Relaxed structures: MoSi2

The crystal structure of MoSi2 was changed from P6222 to AlB2 type, MoSi2 type or fluorite. The composition was held, and the atoms and the lattice relaxed within each structure's symmetry.

MoSi2 (Fm-3m), unstable to distortion according to a learned potential, relaxed in PBE (VASP):
{"group": "Fm-3m", "cell": {"a": 5.856}, "sites": [["Mo", "4a", 0, 0, 0], ["Si", "8c", 0.25, 0.25, 0.25]]}
